Relaxed structures: InAlCTe

One point defect at a time was put into InAlCTe: In vacancy; Te vacancy. The perfect cell has 28 atoms. Its lattice was held, and the atoms relaxed.

A neutral In vacancy in InAlCTe (R3m), 28-atom cell, relaxed in PBEsol (VASP) (doubtful: the result may have an error that comes from the set-up or the analysis):
{"group": "R3", "cell": {"a": 9.462, "c": 21.871}, "sites": [["Al", "3a", 0, 0, 0.8647], ["Al", "9b", 0.0498, 0.8096, 0.5303], ["Al", "9b", 0.1503, 0.4395, 0.8646], ["C", "3a", 0, 0, 0.2019], ["C", "9b", 0.0501, 0.8112, 0.8749], ["C", "9b", 0.1437, 0.427, 0.2083], ["In", "9b", 0.064, 0.8126, 0.9738], ["In", "9b", 0.1441, 0.4109, 0.3074], ["Te", "3a", 0, 0, 0.7245], ["Te", "9b", 0.035, 0.8302, 0.3982], ["Te", "9b", 0.1513, 0.4193, 0.7264]]}

A neutral Te vacancy in InAlCTe (R3m), 28-atom cell, relaxed in PBEsol (VASP):
{"group": "R3", "cell": {"a": 9.462, "c": 21.871}, "sites": [["Al", "3a", 0, 0, 0.1554], ["Al", "9b", 0.0473, 0.8084, 0.8147], ["Al", "9b", 0.1393, 0.4289, 0.1497], ["C", "3a", 0, 0, 0.4936], ["C", "9b", 0.0498, 0.8113, 0.1619], ["C", "9b", 0.1424, 0.4287, 0.4921], ["In", "3a", 0, 0, 0.5933], ["In", "9b", 0.0706, 0.8231, 0.2621], ["In", "9b", 0.1745, 0.4723, 0.5929], ["Te", "9b", 0.0704, 0.8169, 0.6775], ["Te", "9b", 0.146, 0.4092, 0.0129]]}
